Relaxed structures: SiO2

Biaxial strain was applied to SiO2 in the (001) plane. Positive strain is tensile. The atoms and the rest of the lattice relaxed, so that the only stress is the imposed one.

SiO2 (Ima2), -1% biaxial strain in the (001) plane, relaxed in PBEsol (VASP):
{"group": "Ima2", "cell": {"a": 9.766, "b": 8.529, "c": 5.134}, "sites": [["O", "4a", 0, 0, 0.5694], ["O", "4b", 0.25, 0.6056, 0.0231], ["O", "8c", 0.0535, 0.7098, 0.7067], ["Si", "8c", 0.0897, 0.6522, 0.9997]]}

SiO2 (Ima2), +1% biaxial strain in the (001) plane, relaxed in PBEsol (VASP):
{"group": "Ima2", "cell": {"a": 9.963, "b": 8.701, "c": 5.157}, "sites": [["O", "4a", 0, 0, 0.0473], ["O", "4b", 0.25, 0.0972, 0.0195], ["O", "8c", 0.0608, 0.2214, 0.7183], ["Si", "8c", 0.0933, 0.149, 0.001]]}

SiO2 (Ima2), +2% biaxial strain in the (001) plane, relaxed in PBEsol (VASP):
{"group": "Ima2", "cell": {"a": 10.062, "b": 8.787, "c": 5.177}, "sites": [["O", "4a", 0, 0, 0.0321], ["O", "4b", 0.25, 0.0944, 0.0145], ["O", "8c", 0.0635, 0.2303, 0.7282], ["Si", "8c", 0.0948, 0.1477, 0.0013]]}

SiO2 (Ima2), +2% biaxial strain in the (001) plane, other dimensions held, relaxed in PBEsol (VASP):
{"group": "Ima2", "cell": {"a": 10.062, "b": 8.787, "c": 5.144}, "sites": [["O", "4a", 0, 0, 0.0378], ["O", "4b", 0.25, 0.094, 0.0175], ["O", "8c", 0.0638, 0.2266, 0.7236], ["Si", "8c", 0.0948, 0.1473, 0.0015]]}
